LaY4Cu (P4/mmm)

This crystal was modelled from LaY4Ag (P4/mmm) by replacing Ag by Cu.

Method
Structure relaxed by PBEsol in a DFT program. Relaxed separately: the hybrid HSE06.

Computing times, on virtual CPUs of a shared AMD EPYC server
Method | k-points | One run
PBEsol | 10×10×3 | 33 s on 1 CPU
r2SCAN | 10×10×3 | 44 s on 1 CPU
HSE06 | 8×8×3 | 43 s on 4 CPUs
HSEsol+SOC | 8×8×3 | 2.4 min on 16 CPUs
One run is the wall time to compute the 6-atom cell from scratch, at fixed geometry with those k-points, plus any analysis of its bands, orbitals and charges, which differs between methods.

The plasma energy is the unscreened one, from the bands' slopes on the Fermi surface, which was sampled on a fine grid of its own, and not on the k-mesh. It is not the plasmon's energy, which is shifted by transitions between bands. Among metals that have been measured, Drude fits to optical data mostly come within 10% of such values for simple and noble metals. They are up to about 40% lower for transition metals and their compounds, and lower still for strongly correlated ones. The mean over directions is a root mean square, and can be far from the value in any one direction: here the values in the basal plane and along c differ by a factor of up to 1.8. The resistivity is only the part that phonons cause in a perfect, ordered crystal, by the Boltzmann equation with harmonic phonons and no thermal expansion. In tests, half of 74 compounds measured 1.1 to 2 times r2SCAN's value, or 1.2 to 2.1 times PBEsol's, in part from their defects. A quarter measured more, carbides often several times as much, and a few about a third less than was computed. With a mean free path under about 3 nm a real metal's resistivity begins to saturate. That is left out, and may be why PBEsol puts titanium's and vanadium's about 25% high. The mean over directions is the inverse of the mean conductivity, and is near a polycrystal's value. HSE06 tends to make a metal's bands too wide and its moments too large, so a GGA is often nearer to measurement.

Structure
{"space_group": "P4/mmm (No. 123)", "abc_angstrom": [3.509, 3.509, 13.606], "angles": [90, 90, 90], "sites": [["Y", "2g", 0, 0, 0.3788], ["Y", "2h", 0.5, 0.5, 0.1881], ["Cu", "1d", 0.5, 0.5, 0.5], ["La", "1a", 0, 0, 0]]}

Properties
Method | Formation energy (eV/atom) | Volume per atom (Å³) | Resistivity from phonons at 300 K (mean over directions), in μΩ cm | Drude plasma energy (mean over directions), in eV
PBEsol | −0.035 | 27.92 | 94.5 | 3.39
HSE06 | −0.041 | 30.46 | n/a | n/a

It has no band gap in PBEsol. It has none in HSE06 or HSEsol+SOC either.

Stability
At 0 K, PBEsol finds no imaginary vibration in a supercell of 192 atoms, though r2SCAN in a DFT program finds an imaginary vibration in a supercell of 192 atoms, which may only come from too few k-points.